Relaxed structures from a DFT study of Li on In's site in In2O3 (Ia-3)

They can include metastable forms and reference structures, such as a clean host or a free molecule. Learned potentials proposed many of the starting structures, and made any amorphous part.

A periodic cell (In31LiO48, charge -1, atomic moments summing to 0.9 μB), relaxed in r2SCAN:
80
Lattice="0 0 -10.1568 0 10.1568 0 10.1568 0 0" pbc="T T T"
In 5.067 5.09 -10.153
In 10.155 5.076 -10.154
In 7.611 7.285 -10.151
In 0.032 0.013 -10.126
In 5.045 0.018 -10.122
In 2.551 2.862 -10.142
In 2.54 7.998 -10.116
O 3.67 1.357 -9.194
O 6.495 3.741 -9.193
O 1.425 6.41 -9.196
O 8.725 8.825 -9.195
O 4.143 8.68 -8.857
O 9.187 1.436 -8.816
O 0.963 3.652 -8.818
O 6.045 6.509 -8.808
O 6.437 0.971 -8.734
O 3.731 4.132 -8.736
O 8.816 6.058 -8.729
O 1.343 9.194 -8.736
In 5.045 2.512 -7.974
In 0.033 7.649 -7.971
In 7.964 0 -7.62
In 2.185 5.077 -7.62
In 7.272 5.077 -7.619
Li 2.809 10.14 -7.621
In 0.036 2.504 -7.268
In 5.048 7.642 -7.264
O 1.353 0.954 -6.512
O 8.819 4.098 -6.511
O 3.732 6.025 -6.504
O 6.437 9.183 -6.506
O 4.152 1.48 -6.376
O 6.047 3.649 -6.431
O 0.964 6.502 -6.422
O 9.187 8.72 -6.424
O 3.67 8.8 -6.052
O 8.727 1.331 -6.046
O 1.427 3.743 -6.043
O 6.496 6.415 -6.045
In 2.546 2.158 -5.127
In 7.612 2.87 -5.089
In 0 5.078 -5.085
In 5.066 5.065 -5.086
In 2.552 7.294 -5.098
In 7.613 7.966 -5.084
In 0.035 10.144 -5.116
In 5.047 10.142 -5.119
O 6.493 1.333 -4.118
O 3.64 3.723 -4.113
O 8.727 6.418 -4.111
O 1.425 8.807 -4.096
O 3.734 0.956 -3.65
O 0.969 1.422 -3.742
O 9.183 3.652 -3.74
O 6.416 4.104 -3.658
O 1.342 6.05 -3.663
O 4.113 6.494 -3.734
O 6.045 8.731 -3.736
O 8.82 9.194 -3.665
In 5.067 2.528 -2.89
In -0.001 7.62 -2.886
In 2.193 0 -2.541
In 7.269 0.001 -2.541
In 2.88 5.078 -2.541
In 7.954 5.078 -2.542
In 10.156 2.536 -2.199
In 5.066 7.628 -2.191
O 8.82 0.962 -1.419
O 1.341 4.106 -1.421
O 6.417 6.053 -1.424
O 3.733 9.198 -1.428
O 6.046 1.426 -1.345
O 4.113 3.664 -1.349
O 9.183 6.503 -1.344
O 0.968 8.735 -1.344
O 1.425 1.349 -0.987
O 8.727 3.738 -0.973
O 3.641 6.433 -0.967
O 6.491 8.824 -0.964
In 7.612 2.192 0.001

A periodic cell (In31LiO48, charge +1, atomic moments summing to 0.9 μB), relaxed in r2SCAN:
80
Lattice="0 0 -10.1568 0 10.1568 0 10.1568 0 0" pbc="T T T"
In 5.039 0.006 -10.122
In 7.62 7.29 -10.139
O 3.689 1.379 -9.239
O 6.484 3.739 -9.181
O 8.872 8.816 -9.158
O 1.39 6.591 -9.13
O 9.164 1.457 -8.871
O 0.964 3.734 -8.85
O 6.029 6.539 -8.815
O 3.998 8.722 -8.842
O 6.432 0.965 -8.722
O 3.724 4.143 -8.745
O 8.783 6.022 -8.732
O 1.165 9.68 -8.137
In 5.01 2.506 -7.95
In 10.062 7.51 -7.854
Li 3.264 0.007 -7.616
In 7.96 -0.001 -7.619
In 2.213 5.079 -7.618
In 7.205 5.079 -7.617
In 10.062 2.647 -7.383
In 5.008 7.653 -7.288
O 1.178 0.456 -7.114
O 8.783 4.133 -6.504
O 3.725 6.014 -6.491
O 6.432 9.193 -6.513
O 4 1.437 -6.394
O 6.03 3.618 -6.421
O 0.965 6.422 -6.387
O 9.162 8.699 -6.366
O 8.878 1.339 -6.08
O 1.391 3.563 -6.108
O 6.483 6.419 -6.054
O 3.691 8.779 -5.995
In 7.62 2.865 -5.097
In 0.011 5.038 -5.051
In 5.096 5.087 -5.079
In 2.577 7.282 -5.062
In 5.04 10.149 -5.113
In 2.639 2.24 -5.038
In 7.574 7.93 -5.047
In 10.101 10.086 -5.001
O 6.525 1.325 -4.155
O 3.677 3.774 -4.1
O 8.741 6.402 -4.097
O 1.41 8.804 -4.047
O 1.015 1.404 -3.88
O 9.2 3.628 -3.757
O 6.445 4.104 -3.664
O 1.355 6.038 -3.65
O 4.137 6.499 -3.723
O 6.055 8.742 -3.728
O 3.772 0.995 -3.614
O 8.812 9.148 -3.591
In 5.122 2.552 -2.878
In 0.021 7.597 -2.841
In 2.242 0 -2.54
In 7.245 -0.001 -2.539
In 2.91 5.079 -2.54
In 7.962 5.079 -2.541
In 0.021 2.559 -2.239
In 5.122 7.606 -2.2
O 8.811 1.009 -1.489
O 3.772 9.163 -1.465
O 6.054 1.414 -1.351
O 4.136 3.658 -1.355
O 1.355 4.118 -1.43
O 6.445 6.052 -1.415
O 9.2 6.529 -1.323
O 1.014 8.75 -1.2
O 1.41 1.351 -1.032
O 8.741 3.755 -0.984
O 3.677 6.384 -0.98
O 6.524 8.832 -0.921
In 10.099 0.067 -0.081
In 7.574 2.227 -0.031
In 2.574 2.875 -0.017
In 0.01 5.118 -0.03
In 5.095 5.071 0.001
In 2.638 7.918 -0.039

A periodic cell (In31LiO48, charge +3, atomic moments summing to 0.9 μB), relaxed in r2SCAN:
80
Lattice="0 0 -10.1568 0 10.1568 0 10.1568 0 0" pbc="T T T"
O 3.748 1.431 -9.283
O 6.491 3.745 -9.199
O 8.865 8.82 -9.159
O 1.395 6.567 -9.135
O 9.229 1.433 -8.856
O 6.067 6.517 -8.876
O 0.971 3.737 -8.849
O 4.073 8.76 -8.823
O 6.469 0.977 -8.722
O 3.74 4.182 -8.722
O 8.791 6.027 -8.729
In 5.043 2.552 -7.969
O 1.385 9.266 -8.021
Li 3.393 0.228 -7.885
In 10.039 7.504 -7.851
In 2.214 5.108 -7.634
In 7.22 5.07 -7.646
In 7.965 10.152 -7.621
In 10.029 2.705 -7.396
In 5.095 7.603 -7.398
O 1.875 9.718 -6.772
O 8.765 4.137 -6.506
O 3.708 6.216 -6.498
O 6.271 9.192 -6.526
O 4.014 1.412 -6.418
O 6.013 3.651 -6.421
O 0.919 6.382 -6.378
O 9.094 8.718 -6.347
O 2.981 8.941 -6.314
O 8.922 1.339 -6.093
O 1.394 3.553 -6.123
O 6.473 6.431 -6.095
In 5.133 0.153 -5.112
In 7.623 2.905 -5.099
In 5.081 5.13 -5.086
In 2.637 2.256 -5.042
In 10.125 5.019 -5.033
In 2.428 7.183 -5.008
In 7.53 7.913 -5.024
In 10.018 10.097 -4.919
O 6.575 1.373 -4.142
O 3.664 3.813 -4.12
O 8.71 6.401 -4.091
O 1.38 8.778 -4.03
O 1.021 1.385 -3.878
O 4.073 6.566 -3.761
O 5.976 8.795 -3.779
O 9.184 3.619 -3.75
O 6.422 4.141 -3.68
O 3.786 0.998 -3.646
O 1.295 5.999 -3.609
O 8.759 9.126 -3.558
In 5.122 2.601 -2.876
In 10.143 7.591 -2.805
In 2.243 0.009 -2.526
In 7.234 0.023 -2.528
In 2.897 5.091 -2.519
In 7.945 5.076 -2.531
In 0.025 2.569 -2.229
In 5.089 7.636 -2.209
O 8.808 1.022 -1.496
O 6.421 6.083 -1.456
O 6.065 1.452 -1.366
O 4.124 3.678 -1.359
O 1.355 4.116 -1.426
O 3.762 9.191 -1.426
O 9.185 6.519 -1.312
O 1.007 8.751 -1.184
O 1.415 1.348 -1.02
O 8.745 3.764 -0.982
O 3.67 6.415 -0.984
O 6.522 8.847 -0.953
In 10.072 0.06 -0.111
In 5.089 0.051 -0.013
In 7.603 2.241 -0.032
In 2.564 2.899 -0.019
In 0.018 5.121 -0.03
In 5.1 5.076 -0.035
In 7.634 7.3 -0.018
In 2.628 7.932 -0.002

A periodic cell (In63LiO96, charge -2), relaxed in r2SCAN:
160
Lattice="-10.1568 -10.1568 0 -10.1568 0 -10.1568 0 -10.1568 -10.1568" pbc="T T T"
O -11.61 -11.487 -19.345
O -14.262 -13.801 -18.972
O -16.572 -16.164 -18.885
In -13.033 -15.233 -17.782
In -12.351 -10.157 -17.774
In -15.229 -12.697 -17.425
In -10.11 -7.659 -17.419
O -16.575 -14.256 -16.658
O -13.901 -11.121 -16.66
O -8.82 -9.186 -16.654
O -14.246 -16.636 -16.591
O -11.137 -11.592 -16.576
O -16.137 -18.828 -16.512
O -18.872 -16.552 -16.198
O -13.808 -13.889 -16.2
O -11.61 -8.827 -16.203
In -10.116 -10.155 -15.272
In -7.594 -8.012 -15.299
In -12.704 -17.431 -15.243
In -20.306 -15.24 -15.239
In -15.24 -15.249 -15.242
In -17.769 -13.041 -15.232
In -12.691 -12.345 -15.234
In -15.232 -10.155 -15.23
O -13.799 -18.974 -14.264
O -16.667 -16.58 -14.265
O -11.582 -13.894 -14.263
O -13.812 -8.815 -14.265
O -8.737 -11.506 -14.244
O -11.123 -16.66 -13.895
O -16.196 -13.809 -13.898
O -14.267 -11.583 -13.894
O -9.18 -8.729 -13.878
O -11.124 -6.502 -13.892
O -13.895 -16.205 -13.809
O -18.969 -14.265 -13.809
O -8.81 -14.265 -13.812
O -11.493 -11.117 -13.817
O -6.412 -9.198 -13.783
In -15.245 -17.785 -13.054
In -10.156 -12.691 -13.041
In -17.42 -15.235 -12.696
In -12.355 -15.235 -12.696
In -13.037 -10.161 -12.689
In -7.96 -10.152 -12.699
In -2.881 -10.152 -12.702
In -12.347 -5.079 -12.696
In -5.073 -12.693 -12.361
In -10.149 -7.622 -12.354
In -10.156 -17.78 -12.349
In -15.245 -12.686 -12.338
O -11.493 -19.353 -11.574
O -8.81 -16.205 -11.58
O -13.895 -14.266 -11.583
O -16.57 -11.116 -11.607
O -6.42 -11.128 -11.574
O -11.491 -9.189 -11.576
O -8.812 -6.048 -11.583
O -11.123 -13.811 -11.497
O -19.337 -11.583 -11.513
O -9.187 -11.582 -11.488
O -14.254 -8.736 -11.503
O -4.111 -8.729 -11.497
O -6.039 -6.505 -11.493
O -11.124 -3.656 -11.501
O -11.583 -16.576 -11.129
O -16.668 -13.891 -11.126
O -6.498 -13.886 -11.123
O -13.8 -11.496 -11.127
O -3.656 -11.498 -11.127
O -8.725 -8.817 -11.113
O -11.576 -6.421 -11.124
In -10.151 -15.241 -10.155
In -7.612 -12.351 -10.156
In -10.15 -10.155 -10.154
In -5.076 -10.158 -10.161
In -12.7 -7.963 -10.152
In -2.534 -7.968 -10.157
In -7.612 -7.272 -10.159
In -15.23 -5.079 -10.153
In -10.15 -5.074 -10.153
In -12.69 -2.877 -10.152
In -7.594 -17.452 -10.143
In -12.704 -13.039 -10.15
In -17.752 -12.303 -10.093
In -15.264 -10.154 -10.108
In -5.083 -5.064 -10.149
In -10.116 -0.002 -10.119
O -8.73 -13.887 -9.19
O -11.566 -11.503 -9.19
O -16.606 -8.768 -9.234
O -6.501 -8.819 -9.19
O -13.809 -6.416 -9.19
O -3.65 -6.423 -9.191
O -8.716 -3.762 -9.193
O -16.146 -11.635 -8.872
O -9.187 -16.657 -8.818
O -14.248 -13.831 -8.801
O -6.04 -11.582 -8.811
O -11.104 -8.731 -8.815
O -0.98 -8.723 -8.815
O -9.184 -6.511 -8.816
O -11.488 -14.267 -8.73
O -8.805 -11.124 -8.729
O -13.852 -9.183 -8.732
O -3.744 -9.192 -8.732
O -6.418 -6.056 -8.733
O -11.487 -4.101 -8.73
O -8.822 -0.974 -8.737
In -10.149 -12.696 -7.963
In -15.272 -7.657 -7.951
In -5.072 -7.616 -7.967
In -10.112 -2.5 -7.972
In -7.961 -15.237 -7.618
Li -17.49 -10.175 -7.616
In -12.34 -10.157 -7.617
In -7.264 -10.157 -7.618
In -7.962 -5.076 -7.617
In -2.876 -5.079 -7.61
In -10.15 -7.617 -7.272
In -5.116 -2.498 -7.283
O -13.853 -11.13 -6.503
O -8.805 -9.19 -6.506
O -1.33 -6.057 -6.506
O -11.488 -6.047 -6.505
O -6.415 -4.147 -6.506
O -9.184 -13.802 -6.418
O -11.104 -11.583 -6.42
O -6.04 -8.732 -6.424
O -4.105 -6.511 -6.42
O -9.188 -3.655 -6.416
O -6.502 -11.495 -6.045
O -11.567 -8.811 -6.044
O -8.73 -6.426 -6.044
O -3.653 -3.74 -6.046
O -6.454 -1.384 -6.004
In -12.7 -12.351 -5.082
In -15.264 -10.159 -5.126
In -10.15 -10.158 -5.08
In -7.612 -7.962 -5.079
In -2.532 -7.28 -5.084
In -10.151 -5.072 -5.079
In -5.074 -5.077 -5.083
In -7.594 -2.861 -5.091
O -8.725 -11.496 -4.122
O -6.497 -6.427 -4.113
O -1.418 -3.736 -4.112
O -11.491 -11.124 -3.658
O -6.42 -9.185 -3.66
O -9.187 -8.73 -3.746
O -3.728 -6.048 -3.656
O -6.036 -3.675 -3.723
O -4.098 -1.419 -3.732
In -10.149 -12.691 -2.881
In -5.072 -7.62 -2.875
In -7.96 -10.16 -2.535
In -7.271 -5.079 -2.539
O -6.036 -6.482 -1.356
O -3.729 -4.108 -1.423
O -8.738 -8.807 -0.99

A periodic cell (In63LiO96), relaxed in r2SCAN:
160
Lattice="-10.1568 -10.1568 0 -10.1568 0 -10.1568 0 -10.1568 -10.1568" pbc="T T T"
O -11.547 -11.492 -19.331
O -14.268 -13.802 -18.97
O -16.577 -16.179 -18.888
O -9.024 -10.671 -18.344
In -13.058 -15.255 -17.782
In -12.398 -10.158 -17.775
In -10.203 -7.626 -17.502
In -15.26 -12.704 -17.432
O -9.016 -9.651 -17.212
O -16.599 -14.278 -16.651
O -13.931 -11.125 -16.661
O -16.274 -18.881 -16.553
O -14.28 -16.673 -16.581
O -11.222 -11.618 -16.555
O -18.914 -16.729 -16.244
O -13.828 -13.9 -16.211
O -11.544 -8.823 -16.218
In -10.182 -10.225 -15.278
In -12.703 -17.441 -15.246
In -15.232 -15.237 -15.242
In -10.158 -15.238 -15.227
In -17.785 -13.05 -15.22
In -12.743 -12.37 -15.209
In -7.518 -7.947 -15.223
In -10.162 -5.107 -15.238
O -13.815 -18.975 -14.271
O -16.653 -16.55 -14.251
O -11.592 -13.899 -14.263
O -8.757 -11.5 -14.279
O -13.807 -8.822 -14.285
O -9.168 -8.745 -14.051
O -11.127 -16.666 -13.898
O -16.201 -13.808 -13.895
O -14.282 -11.573 -13.893
O -11.121 -6.519 -13.906
O -13.891 -16.202 -13.813
O -18.981 -14.283 -13.808
O -8.808 -14.258 -13.814
O -11.513 -11.133 -13.808
O -6.404 -9.18 -13.773
In -15.219 -17.769 -13.035
In -10.163 -12.701 -13.041
In -17.425 -15.235 -12.696
In -12.353 -15.235 -12.696
In -13.046 -10.154 -12.688
In -7.954 -10.176 -12.731
In -2.89 -10.16 -12.703
In -12.353 -5.079 -12.697
In -10.163 -17.769 -12.351
In -15.22 -12.7 -12.356
In -5.07 -12.698 -12.353
In -10.147 -7.623 -12.393
O -11.514 -19.337 -11.585
O -8.808 -16.212 -11.578
O -13.892 -14.268 -11.579
O -16.561 -11.133 -11.618
O -6.424 -11.132 -11.586
O -11.481 -9.176 -11.605
O -8.825 -6.031 -11.584
O -11.127 -13.806 -11.494
O -9.184 -11.577 -11.508
O -14.253 -8.734 -11.507
O -4.126 -8.74 -11.498
O -6.044 -6.506 -11.496
O -11.121 -3.64 -11.487
O -19.324 -11.568 -11.342
O -8.729 -8.803 -11.197
O -11.593 -16.571 -11.13
O -16.654 -13.92 -11.139
O -6.499 -13.89 -11.121
O -13.816 -11.494 -11.12
O -3.651 -11.491 -11.108
O -11.57 -6.414 -11.137
In -7.585 -17.447 -10.153
In -10.158 -15.233 -10.164
In -17.675 -12.365 -10.167
In -7.622 -12.356 -10.161
In -10.152 -10.154 -10.175
In -5.1 -10.159 -10.158
In -12.698 -7.955 -10.16
In -2.587 -7.943 -10.182
In -7.628 -7.263 -10.172
In -15.232 -5.08 -10.156
In -10.162 -5.05 -10.155
In -12.703 -13.029 -10.146
In -15.261 -10.148 -10.119
In -0.027 -10.09 -10.116
In -5.076 -5.076 -10.149
In -12.699 -2.873 -10.147
O -8.739 -13.89 -9.185
O -11.566 -11.495 -9.19
O -16.613 -8.78 -9.238
O -6.533 -8.808 -9.195
O -13.818 -6.424 -9.19
O -3.671 -6.413 -9.181
O -8.757 -3.585 -9.148
O -9.199 -16.659 -8.831
O -14.279 -13.796 -8.81
O -16.271 -11.59 -8.839
O -6.06 -11.58 -8.812
O -11.1 -8.722 -8.831
O -1.065 -8.697 -8.838
O -9.191 -6.448 -8.82
O -11.504 -14.267 -8.729
O -8.82 -11.122 -8.74
O -13.867 -9.188 -8.726
O -3.774 -9.188 -8.731
O -6.442 -6.035 -8.741
O -11.506 -4.105 -8.724
In -10.155 -12.703 -7.96
In -15.285 -7.662 -7.954
In -5.103 -7.609 -7.96
In -10.204 -2.533 -7.892
In -7.966 -15.259 -7.631
Li -17.24 -10.159 -7.608
In -12.337 -10.157 -7.618
In -7.287 -10.157 -7.618
In -7.966 -5.055 -7.604
In -2.9 -5.059 -7.611
In -10.155 -7.611 -7.276
In -5.128 -2.495 -7.281
O -13.867 -11.124 -6.508
O -8.82 -9.192 -6.495
O -1.348 -6.053 -6.512
O -11.504 -6.047 -6.507
O -6.42 -4.134 -6.504
O -9.191 -13.865 -6.415
O -11.1 -11.593 -6.405
O -6.061 -8.735 -6.424
O -4.11 -6.511 -6.422
O -9.2 -3.655 -6.404
O -8.739 -6.423 -6.05
O -6.533 -11.506 -6.041
O -11.567 -8.819 -6.045
O -3.661 -3.733 -6.046
O -6.458 -1.374 -5.997
In -12.698 -12.358 -5.075
In -15.261 -10.165 -5.115
In -10.153 -10.16 -5.06
In -5.101 -10.155 -5.077
In -7.622 -7.958 -5.075
In -2.541 -7.285 -5.09
In -5.074 -5.077 -5.08
In -7.585 -2.867 -5.082
O -6.498 -6.424 -4.115
O -1.413 -3.743 -4.099
O -8.728 -11.509 -4.038
O -9.185 -8.735 -3.727
O -3.723 -6.052 -3.662
O -6.036 -3.672 -3.722
O -4.097 -1.422 -3.729
O -11.482 -11.137 -3.63
O -6.424 -9.181 -3.649
In -5.069 -7.616 -2.883
In -10.147 -12.691 -2.842
In -7.954 -10.137 -2.504
In -7.27 -5.079 -2.54
O -6.036 -6.486 -1.357
O -3.724 -4.105 -1.418
O -8.758 -8.813 -0.956

A periodic cell (In63LiO96, charge +2), relaxed in r2SCAN:
160
Lattice="-10.1568 -10.1568 0 -10.1568 0 -10.1568 0 -10.1568 -10.1568" pbc="T T T"
O -11.482 -11.505 -19.304
O -14.263 -13.798 -18.964
O -16.579 -16.175 -18.891
In -13.063 -15.262 -17.773
In -12.345 -10.182 -17.746
In -15.251 -12.705 -17.417
O -8.308 -10.594 -16.898
O -16.302 -18.89 -16.571
O -14.298 -16.681 -16.568
O -16.596 -14.278 -16.63
O -13.9 -11.132 -16.644
O -11.177 -11.612 -16.505
O -18.926 -16.747 -16.252
O -13.826 -13.913 -16.202
O -11.384 -8.822 -16.22
In -15.232 -20.205 -15.264
In -12.71 -17.436 -15.242
In -10.186 -15.296 -15.199
In -15.237 -15.233 -15.219
In -17.784 -13.042 -15.202
In -12.745 -12.399 -15.184
In -15.247 -10.164 -15.223
In -7.531 -7.922 -15.188
In -10.158 -5.088 -15.198
In -10.221 -10.265 -15.127
O -13.769 -8.83 -14.297
O -13.813 -18.957 -14.248
O -16.659 -16.551 -14.224
O -11.595 -13.925 -14.237
O -8.758 -11.543 -14.192
O -9.15 -8.776 -14.027
O -11.15 -16.699 -13.877
O -16.212 -13.812 -13.874
O -14.283 -11.575 -13.88
O -11.106 -6.53 -13.894
O -13.904 -16.21 -13.802
O -18.984 -14.278 -13.787
O -8.846 -14.316 -13.77
O -6.403 -9.195 -13.787
O -11.528 -11.183 -13.741
In -15.22 -17.759 -12.998
In -10.17 -12.743 -12.979
In -12.366 -15.261 -12.677
In -17.433 -15.226 -12.664
In -13.048 -10.156 -12.671
In -7.942 -10.185 -12.677
In -2.912 -10.159 -12.691
In -12.356 -5.083 -12.679
In -10.142 -7.632 -12.366
In -10.155 -17.774 -12.338
In -15.225 -12.708 -12.343
In -5.089 -12.69 -12.346
O -11.524 -19.341 -11.583
O -8.804 -16.227 -11.569
O -13.895 -14.279 -11.577
O -16.568 -11.145 -11.589
O -6.41 -11.13 -11.556
O -11.472 -9.187 -11.592
O -8.817 -6.051 -11.569
O -11.138 -13.836 -11.468
O -9.187 -11.592 -11.466
O -14.233 -8.719 -11.513
O -4.125 -8.744 -11.476
O -6.058 -6.52 -11.472
O -11.12 -3.645 -11.471
O -19.313 -11.589 -11.322
O -8.723 -8.817 -11.173
O -11.579 -16.589 -11.103
O -16.647 -13.921 -11.106
O -6.507 -13.89 -11.126
O -13.807 -11.503 -11.117
O -3.637 -11.494 -11.11
O -11.569 -6.416 -11.131
In -10.211 -20.282 -10.186
In -7.583 -17.441 -10.163
In -10.145 -15.23 -10.158
In -12.691 -13.043 -10.154
In -15.225 -10.137 -10.167
In -2.566 -7.962 -10.16
In -5.069 -5.11 -10.16
In -17.679 -12.377 -10.113
In -7.62 -12.362 -10.13
In -10.158 -10.165 -10.146
In -5.082 -10.165 -10.126
In -12.681 -7.952 -10.147
In -7.624 -7.281 -10.138
In -10.15 -5.071 -10.147
In -12.692 -2.879 -10.14
O -16.575 -8.762 -9.265
O -8.739 -13.894 -9.162
O -11.59 -11.509 -9.165
O -6.511 -8.817 -9.168
O -13.816 -6.42 -9.188
O -3.66 -6.44 -9.167
O -8.746 -3.648 -9.138
O -9.181 -16.652 -8.83
O -14.257 -13.837 -8.844
O -16.195 -11.572 -8.844
O -6.056 -11.582 -8.793
O -11.111 -8.739 -8.813
O -0.962 -8.746 -8.808
O -9.185 -6.477 -8.804
O -11.498 -14.287 -8.713
O -8.832 -11.135 -8.704
O -13.873 -9.189 -8.714
O -3.715 -9.2 -8.706
O -6.418 -6.033 -8.698
O -11.515 -4.128 -8.722
O -8.787 -0.904 -8.056
In -15.266 -7.624 -7.967
In -10.175 -12.71 -7.933
Li -16.947 -9.997 -7.862
In -5.089 -7.629 -7.936
In -10.221 -2.623 -7.858
In -7.951 -15.239 -7.619
In -12.374 -10.17 -7.607
In -7.294 -10.165 -7.594
In -7.962 -5.077 -7.597
In -2.908 -5.069 -7.618
In -0.128 -7.472 -7.361
In -5.089 -2.552 -7.384
In -10.158 -7.635 -7.267
O -14.047 -11.135 -6.505
O -8.835 -9.21 -6.466
O -11.513 -6.074 -6.502
O -1.378 -6.016 -6.47
O -6.433 -3.989 -6.499
O -9.198 -13.866 -6.394
O -11.193 -11.605 -6.39
O -6.058 -8.745 -6.404
O -4.107 -6.502 -6.407
O -9.234 -3.735 -6.372
O -7.127 -1.21 -6.269
O -3.685 -3.717 -6.071
O -6.525 -11.509 -6.023
O -11.607 -8.845 -6.037
O -8.729 -6.441 -6.039
In -7.619 -7.97 -5.057
In -2.526 -7.284 -5.066
In -5.078 -5.055 -5.076
In -12.743 -12.37 -5.048
In -10.182 -10.168 -5.045
In -7.711 -2.947 -5.038
O -6.492 -6.401 -4.126
O -1.438 -3.746 -4.085
O -8.755 -11.513 -4.025
O -6.077 -3.617 -3.756
O -4.182 -1.387 -3.767
O -9.185 -8.751 -3.705
O -3.724 -6.04 -3.663
O -11.525 -11.149 -3.618
O -6.406 -9.174 -3.63
In -5.058 -7.605 -2.889
In -10.161 -12.695 -2.829
In -7.942 -10.151 -2.5
In -7.264 -5.089 -2.527
O -6.027 -6.486 -1.358
O -3.736 -4.091 -1.427
O -8.753 -8.836 -0.931
In -5.072 -5.071 -0.001

A periodic cell (In63LiO96, charge -1, atomic moments summing to 0.9 μB), relaxed in r2SCAN:
160
Lattice="-10.1568 -10.1568 0 -10.1568 0 -10.1568 0 -10.1568 -10.1568" pbc="T T T"
O -11.6 -11.489 -19.345
O -14.264 -13.807 -18.973
O -16.573 -16.18 -18.89
In -13.035 -15.236 -17.782
In -12.352 -10.157 -17.775
In -15.232 -12.699 -17.429
In -10.118 -7.651 -17.425
O -16.576 -14.264 -16.66
O -13.898 -11.127 -16.661
O -8.808 -9.186 -16.652
O -14.263 -16.66 -16.586
O -11.134 -11.591 -16.577
O -16.146 -18.818 -16.516
O -18.878 -16.559 -16.2
O -13.81 -13.899 -16.203
O -11.597 -8.826 -16.204
In -10.123 -10.162 -15.268
In -7.617 -7.995 -15.27
In -12.699 -17.437 -15.235
In -15.243 -15.247 -15.238
In -10.154 -15.23 -15.236
In -17.772 -13.042 -15.234
In -12.693 -12.35 -15.235
In -15.232 -10.157 -15.233
O -13.81 -18.977 -14.268
O -16.668 -16.583 -14.266
O -11.584 -13.895 -14.264
O -13.809 -8.816 -14.266
O -8.731 -11.503 -14.25
O -11.124 -16.66 -13.895
O -16.2 -13.811 -13.896
O -14.266 -11.584 -13.894
O -9.187 -8.734 -13.882
O -11.124 -6.503 -13.894
O -13.896 -16.207 -13.813
O -18.971 -14.266 -13.811
O -8.811 -14.263 -13.815
O -11.491 -11.12 -13.819
O -6.417 -9.196 -13.797
In -15.244 -17.783 -13.049
In -10.156 -12.693 -13.042
In -17.427 -15.235 -12.696
In -12.356 -15.235 -12.696
In -13.037 -10.161 -12.693
In -7.959 -10.156 -12.696
In -2.879 -10.153 -12.699
In -12.349 -5.078 -12.698
In -10.156 -17.777 -12.35
In -5.074 -12.696 -12.358
In -10.154 -7.62 -12.354
In -15.245 -12.687 -12.343
O -11.492 -19.35 -11.573
O -8.811 -16.207 -11.579
O -13.897 -14.264 -11.582
O -16.574 -11.117 -11.597
O -6.418 -11.127 -11.578
O -11.492 -9.19 -11.58
O -8.815 -6.048 -11.583
O -11.125 -13.811 -11.499
O -19.341 -11.58 -11.509
O -9.186 -11.582 -11.493
O -14.259 -8.733 -11.502
O -4.109 -8.729 -11.498
O -6.043 -6.503 -11.496
O -11.125 -3.655 -11.5
O -11.584 -16.575 -11.129
O -16.67 -13.888 -11.126
O -6.5 -13.89 -11.126
O -13.809 -11.493 -11.124
O -3.654 -11.497 -11.127
O -8.727 -8.815 -11.121
O -11.578 -6.42 -11.125
In -15.243 -15.222 -10.153
In -10.154 -15.24 -10.157
In -12.7 -13.035 -10.156
In -7.613 -12.352 -10.157
In -10.151 -10.156 -10.156
In -5.075 -10.156 -10.159
In -12.695 -7.964 -10.156
In -2.535 -7.963 -10.156
In -7.615 -7.271 -10.158
In -10.153 -5.075 -10.155
In -12.69 -2.878 -10.154
In -7.603 -17.456 -10.141
In -17.769 -12.317 -10.118
In -20.281 -10.155 -10.126
In -15.26 -10.147 -10.125
O -8.732 -13.89 -9.19
O -11.57 -11.501 -9.191
O -16.621 -8.793 -9.199
O -6.502 -8.815 -9.19
O -13.807 -6.417 -9.191
O -3.653 -6.414 -9.191
O -8.722 -3.754 -9.193
O -16.155 -11.644 -8.872
O -9.187 -16.658 -8.819
O -14.261 -13.811 -8.807
O -6.041 -11.582 -8.814
O -11.109 -8.731 -8.817
O -0.977 -8.725 -8.815
O -9.186 -6.506 -8.815
O -11.496 -14.264 -8.733
O -8.807 -11.124 -8.731
O -13.862 -9.186 -8.735
O -3.741 -9.186 -8.731
O -6.42 -6.049 -8.732
O -11.49 -4.102 -8.728
O -8.813 -0.972 -8.738
In -10.152 -12.696 -7.964
In -15.257 -7.646 -7.976
In -5.075 -7.614 -7.964
In -10.121 -2.507 -7.969
In -7.963 -15.237 -7.62
Li -17.514 -10.17 -7.617
In -12.341 -10.157 -7.619
In -7.267 -10.157 -7.619
In -7.963 -5.075 -7.616
In -2.878 -5.077 -7.611
In -10.152 -7.618 -7.273
In -5.102 -2.506 -7.27
O -13.863 -11.125 -6.501
O -8.808 -9.189 -6.505
O -1.333 -6.057 -6.509
O -11.498 -6.05 -6.503
O -6.417 -4.129 -6.504
O -9.186 -13.806 -6.421
O -11.109 -11.582 -6.42
O -6.042 -8.732 -6.423
O -4.107 -6.505 -6.42
O -9.188 -3.654 -6.417
O -6.502 -11.498 -6.047
O -11.571 -8.813 -6.045
O -8.733 -6.423 -6.046
O -3.654 -3.736 -6.047
O -6.467 -1.359 -6.037
In -10.154 -15.239 -5.083
In -12.695 -12.35 -5.081
In -10.15 -10.158 -5.08
In -7.613 -7.961 -5.08
In -2.533 -7.279 -5.085
In -5.076 -5.076 -5.079
In -7.603 -2.857 -5.095
In -5.101 -0.015 -5.106
O -8.726 -11.497 -4.115
O -6.499 -6.423 -4.112
O -1.421 -3.736 -4.112
O -11.492 -11.124 -3.657
O -6.418 -9.186 -3.658
O -9.186 -8.729 -3.744
O -3.731 -6.048 -3.657
O -6.043 -3.663 -3.731
O -4.1 -1.425 -3.733
In -10.153 -12.693 -2.882
In -5.073 -7.618 -2.879
In -7.96 -10.157 -2.539
In -7.275 -5.079 -2.54
O -3.731 -4.109 -1.424
O -6.043 -6.494 -1.349
O -8.733 -8.81 -0.985
In -5.076 -5.079 -0.002
